Crystal record: GaAlPSb (Pmc21)

This crystal was modelled from GaAlAsSb (Pmc21; itself made from GaAs by substitution) by replacing As by P.

How was it computed?
Structure relaxed by r2SCAN in our DFT code. Relaxed separately: the hybrid HSE06 (our DFT code) and PBEsol (our DFT code).

Computing times, on virtual CPUs of a shared AMD EPYC server
Method | k-points | One run
r2SCAN (our DFT code) | 8×5×5 | 97 s on 1 CPU
r2SCAN (VASP) | 8×5×5 | not given
PBEsol (our DFT code) | 8×5×5 | 56 s on 1 CPU
MS2 (VASP) | 8×5×5 | not given
TASK (VASP) | 8×5×5 | not given
DD-r2SCANH (VASP) | 5×3×3 | not given
HSE06 (our DFT code) | 8×5×5 | 76 s on 4 CPUs
One run is the wall time to compute the 8-atom cell from scratch, at fixed geometry with those k-points, plus any analysis of its bands, orbitals and charges, which differs between methods. One run of DD-r2SCANH (VASP) leaves out the run for its permittivity.

Spin-orbit coupling is left out of the properties listed below, though the crystal holds Sb. The formation energy's elemental references include orthorhombic P. The hardness isn't simulated, but is estimated as 0.151 times the shear modulus, by Teter's empirical rule. In tests on known covalent crystals, that was typically within 20% of the measured hardness, and at times 50% off. It leaves out the hardening of real samples by alloying, dopants and other defects.

Where are the atoms?
Orthorhombic, Pmc21 (No. 26), with a = 4.090 Å, b = 7.091 Å, c = 6.751 Å
Al 2a (0, 0.646, 0.480)
Ga 2b (1/2, 0.188, 0.518)
P 2a (0, 0.659, 0.126)
Sb 2b (1/2, 0.170, 0.128)

Al has 2 P at 2.37 to 2.39 and 2 Sb at 2.62 Å; Ga has 2 P at 2.43 and 2 Sb at 2.64 Å.

What is known of its stability?
At 0 K, r2SCAN finds no imaginary vibration at the zone centre.

What does the calculation predict?
Property | r2SCAN | HSE06 | PBEsol
Band gap (eV) | 0.59 | 0.93 | 0.23
Formation energy (eV/atom) | −0.378 | −0.385 | −0.250
Volume per atom (Å³) | 24.47 | 24.48 | 24.24
Bulk modulus (GPa) | n/a | 69 | 66
Vickers hardness estimate (GPa) | n/a | 6.2 | 5.5
Harmonic-mean electron mass (m_e) | 0.181 | 0.187 | n/a

In r2SCAN the gap is direct; the valence edge is mainly Sb p and P p.